Relaxed structures: AgAl5

Films of AgAl5 with (001) faces were cut to different thicknesses. Each has the bulk's composition, and bare surfaces. Indices refer to the conventional cell of the ordered crystal (P2/m). On the cubic axes of the simpler crystal in which Al and Ag aren't told apart, (001) is of the type {111}. The in-plane lattice was held at the bulk's, and all atoms relaxed.

The (001) surface of AgAl5 (P2/m), 6.9 Å film, relaxed in LDA:
6
Lattice="4.8453 0 0 0 2.8848 0 0 0 17.6613" pbc="T T F"
Al 3.205 0 6.498
Al 0.765 1.442 6.493
Ag 4.808 0 8.831
Al 2.386 1.442 8.831
Al 1.567 0 11.163
Al 4.007 1.442 11.169

The (001) surface of AgAl5 (P2/m), 13.9 Å film, relaxed in LDA:
12
Lattice="4.8453 0 0 0 2.8848 0 0 0 24.6101" pbc="T T F"
Al 3.21 0 6.539
Al 0.753 1.442 6.56
Ag 4.783 0 8.931
Al 2.365 1.442 8.861
Al 1.561 0 11.158
Al 3.963 1.442 11.172
Al 0.771 1.442 13.438
Al 3.173 0 13.452
Ag 4.797 0 15.679
Al 2.37 1.442 15.749
Al 1.525 0 18.071
Al 3.982 1.442 18.05

The (001) surface of AgAl5 (P2/m), 20.8 Å film, relaxed in LDA:
18
Lattice="4.8453 0 0 0 2.8848 0 0 0 31.5589" pbc="T T F"
Al 3.208 0 6.607
Al 0.758 1.442 6.625
Al 2.378 1.442 8.925
Ag 4.798 0 9.002
Al 1.569 0 11.207
Al 3.964 1.442 11.229
Al 3.172 0 13.49
Al 0.77 1.442 13.488
Ag 4.772 0 15.779
Al 2.349 1.442 15.779
Al 1.526 0 18.069
Al 3.928 1.442 18.071
Al 0.734 1.442 20.33
Al 3.128 0 20.352
Ag 4.745 0 22.557
Al 2.32 1.442 22.634
Al 3.94 1.442 24.934
Al 1.49 0 24.952
